Relaxed structures: LuAl3C3

The amount of Zn in LuAl3C3 was varied, by putting it in place of one Al atom (4-fold site) in cells of 56 and 14 atoms. In each cell the atoms and the lattice relaxed.

LuAl3C3 (P63/mmc), relaxed in r2SCAN (our DFT code):
{"group": "P6_3/mmc", "cell": {"a": 3.388, "c": 17.042}, "sites": [["Al", "2c", "1/3", "2/3", 0.25], ["Al", "4f", "1/3", "2/3", 0.6323], ["C", "2d", "1/3", "2/3", 0.75], ["C", "4f", "1/3", "2/3", 0.0905], ["Lu", "2a", 0, 0, 0]]}

LuAl3C3 (P63/mmc), relaxed in r2SCAN+SOC (our DFT code):
{"group": "P6_3/mmc", "cell": {"a": 3.387, "c": 17.035}, "sites": [["Al", "2c", "1/3", "2/3", 0.25], ["Al", "4f", "1/3", "2/3", 0.6322], ["C", "2d", "1/3", "2/3", 0.75], ["C", "4f", "1/3", "2/3", 0.0905], ["Lu", "2a", 0, 0, 0]]}

LuAl3C3 (P63/mmc), relaxed in HSE06 (VASP):
{"group": "P6_3/mmc", "cell": {"a": 3.388, "c": 17.074}, "sites": [["Al", "2c", "1/3", "2/3", 0.25], ["Al", "4f", "1/3", "2/3", 0.6325], ["C", "2d", "1/3", "2/3", 0.75], ["C", "4f", "1/3", "2/3", 0.091], ["Lu", "2a", 0, 0, 0]]}

Zn substituting for Al (4-fold site) in LuAl3C3 (P63/mmc), 4.17% Zn, relaxed in r2SCAN (our DFT code) (doubtful: the cells may differ in a second way, such as a distortion that only some of them made, so their differences needn't come from the stated change):
{"group": "P3m1", "cell": {"a": 6.786, "c": 17.023}, "sites": [["Al", "1a", 0, 0, 0.2367], ["Al", "1a", 0, 0, 0.8691], ["Al", "1c", "2/3", "1/3", 0.1337], ["Al", "1c", "2/3", "1/3", 0.3695], ["Al", "1c", "2/3", "1/3", 0.7351], ["Al", "3d", 0.0132, 0.5066, 0.631], ["Al", "3d", 0.1612, 0.3224, 0.368], ["Al", "3d", 0.165, 0.33, 0.7531], ["Al", "3d", 0.1719, 0.3438, 0.1327], ["Al", "3d", 0.5, 0, 0.259], ["Al", "3d", 0.5035, 0.007, 0.8673], ["C", "1a", 0, 0, 0.0966], ["C", "1a", 0, 0, 0.4145], ["C", "1a", 0, 0, 0.7533], ["C", "1c", "2/3", "1/3", 0.2506], ["C", "1c", "2/3", "1/3", 0.5958], ["C", "1c", "2/3", "1/3", 0.9137], ["C", "3d", 0.0004, 0.5002, 0.088], ["C", "3d", 0.0005, 0.5002, 0.7491], ["C", "3d", 0.1665, 0.3329, 0.2503], ["C", "3d", 0.1668, 0.3336, 0.909], ["C", "3d", 0.1716, 0.3432, 0.5848], ["C", "3d", 0.5002, 0.0003, 0.4051], ["Lu", "1b", "1/3", "2/3", 0.4959], ["Lu", "1b", "1/3", "2/3", 0.9973], ["Lu", "3d", 0.3293, 0.1646, 0.5035], ["Lu", "3d", 0.3344, 0.1672, 0.0013], ["Zn", "1a", 0, 0, 0.6314]]}

Zn substituting for Al (4-fold site) in LuAl3C3 (P63/mmc), 4.17% Zn, relaxed in PBEsol (our DFT code) (doubtful: the cells may differ in a second way, such as a distortion that only some of them made, so their differences needn't come from the stated change):
{"group": "P3m1", "cell": {"a": 6.774, "c": 16.939}, "sites": [["Al", "1a", 0, 0, 0.2377], ["Al", "1a", 0, 0, 0.8696], ["Al", "1c", "2/3", "1/3", 0.1328], ["Al", "1c", "2/3", "1/3", 0.3703], ["Al", "1c", "2/3", "1/3", 0.7367], ["Al", "3d", 0.0115, 0.5057, 0.6303], ["Al", "3d", 0.1616, 0.3233, 0.369], ["Al", "3d", 0.165, 0.3299, 0.7515], ["Al", "3d", 0.1715, 0.343, 0.1319], ["Al", "3d", 0.5, 0, 0.2583], ["Al", "3d", 0.5029, 0.0058, 0.868], ["C", "1a", 0, 0, 0.0955], ["C", "1a", 0, 0, 0.4155], ["C", "1a", 0, 0, 0.7528], ["C", "1c", "2/3", "1/3", 0.2506], ["C", "1c", "2/3", "1/3", 0.5945], ["C", "1c", "2/3", "1/3", 0.9143], ["C", "3d", 0.0002, 0.5001, 0.0873], ["C", "3d", 0.0006, 0.5003, 0.7491], ["C", "3d", 0.1665, 0.333, 0.2503], ["C", "3d", 0.1668, 0.3336, 0.9104], ["C", "3d", 0.1709, 0.3418, 0.5846], ["C", "3d", 0.5001, 0.0003, 0.4066], ["Lu", "1b", "1/3", "2/3", 0.4966], ["Lu", "1b", "1/3", "2/3", 0.9977], ["Lu", "3d", 0.3296, 0.1648, 0.5032], ["Lu", "3d", 0.3341, 0.167, 0.0011], ["Zn", "1a", 0, 0, 0.6304]]}

Zn substituting for Al (4-fold site) in LuAl3C3 (P63/mmc), 4.17% Zn, relaxed in r2SCAN+SOC (our DFT code) (doubtful: the cells may differ in a second way, such as a distortion that only some of them made, so their differences needn't come from the stated change):
{"group": "P3m1", "cell": {"a": 6.784, "c": 17.014}, "sites": [["Al", "1a", 0, 0, 0.2367], ["Al", "1a", 0, 0, 0.8692], ["Al", "1c", "2/3", "1/3", 0.1336], ["Al", "1c", "2/3", "1/3", 0.3696], ["Al", "1c", "2/3", "1/3", 0.7351], ["Al", "3d", 0.0132, 0.5066, 0.631], ["Al", "3d", 0.1612, 0.3224, 0.3681], ["Al", "3d", 0.165, 0.33, 0.7532], ["Al", "3d", 0.1719, 0.3438, 0.1326], ["Al", "3d", 0.5, 0, 0.259], ["Al", "3d", 0.5036, 0.0071, 0.8673], ["C", "1a", 0, 0, 0.0965], ["C", "1a", 0, 0, 0.4146], ["C", "1a", 0, 0, 0.7533], ["C", "1c", "2/3", "1/3", 0.2506], ["C", "1c", "2/3", "1/3", 0.5957], ["C", "1c", "2/3", "1/3", 0.9138], ["C", "3d", 0.0004, 0.5002, 0.0879], ["C", "3d", 0.0005, 0.5002, 0.7491], ["C", "3d", 0.1665, 0.3329, 0.2502], ["C", "3d", 0.1668, 0.3336, 0.909], ["C", "3d", 0.1716, 0.3432, 0.5846], ["C", "3d", 0.5002, 0.0003, 0.4052], ["Lu", "1b", "1/3", "2/3", 0.4959], ["Lu", "1b", "1/3", "2/3", 0.9972], ["Lu", "3d", 0.3292, 0.1646, 0.5035], ["Lu", "3d", 0.3344, 0.1672, 0.0013], ["Zn", "1a", 0, 0, 0.6314]]}

Zn substituting for Al (4-fold site) in LuAl3C3 (P63/mmc), 16.7% Zn, relaxed in r2SCAN (our DFT code) (doubtful):
14
Lattice="3.3949 0 0 -1.6974 2.9401 0 0 0 17.043" pbc="T T T"
Lu 0 0 0.016
C 0 1.96 1.582
Al 1.697 0.98 2.278
C 1.697 0.98 4.283
Al 0 1.96 4.296
Al 1.697 0.98 6.291
C 0 1.96 6.969
Lu 0 0 8.558
C 1.697 0.98 9.976
Zn 0 1.96 10.717
Al 1.697 0.98 12.627
C 0 1.96 12.808
Al 0 1.96 14.792
C 1.697 0.98 15.587

Zn substituting for Al (4-fold site) in LuAl3C3 (P63/mmc), 16.7% Zn, relaxed in PBEsol (our DFT code):
14
Lattice="3.3895 0 0 -1.6947 2.9354 0 0 0 16.9307" pbc="T T T"
Lu 0 0 0.012
C 0 1.957 1.549
Al 1.695 0.978 2.25
C 1.695 0.978 4.258
Al 0 1.957 4.283
Al 1.695 0.978 6.272
C 0 1.957 6.943
Lu 0 0 8.512
C 1.695 0.978 9.91
Zn 0 1.957 10.634
Al 1.695 0.978 12.52
C 0 1.957 12.714
Al 0 1.957 14.698
C 1.695 0.978 15.496

Zn substituting for Al (4-fold site) in LuAl3C3 (P63/mmc), 16.7% Zn, relaxed in r2SCAN+SOC (our DFT code):
14
Lattice="3.3939 0 0 -1.6969 2.9392 0 0 0 17.034" pbc="T T T"
Lu 0 0 0.015
C 0 1.959 1.58
Al 1.697 0.98 2.276
C 1.697 0.98 4.282
Al 0 1.959 4.294
Al 1.697 0.98 6.289
C 0 1.959 6.967
Lu 0 0 8.554
C 1.697 0.98 9.966
Zn 0 1.959 10.711
Al 1.697 0.98 12.622
C 0 1.959 12.801
Al 0 1.959 14.785
C 1.697 0.98 15.581
